Relaxed structures: ScF3

In ScF3, every Sc atom was replaced by Al, In or Sb. Each began in the structure of ScF3, and the atoms and the lattice relaxed within its symmetry.

AlF3 (Pm-3m), relaxed in PBE (GPAW):
{"group": "Pm-3m", "cell": {"a": 3.656}, "sites": [["Al", "1a", 0, 0, 0], ["F", "3d", 0, 0, 0.5]]}

InF3 (Pm-3m), unstable to distortion according to a learned potential, relaxed in PBE (GPAW):
{"group": "Pm-3m", "cell": {"a": 4.18}, "sites": [["F", "3d", 0, 0, 0.5], ["In", "1a", 0, 0, 0]]}

SbF3 (Pm-3m), unstable to distortion according to a learned potential, relaxed in PBE (GPAW):
{"group": "Pm-3m", "cell": {"a": 4.424}, "sites": [["F", "3d", 0, 0, 0.5], ["Sb", "1a", 0, 0, 0]]}
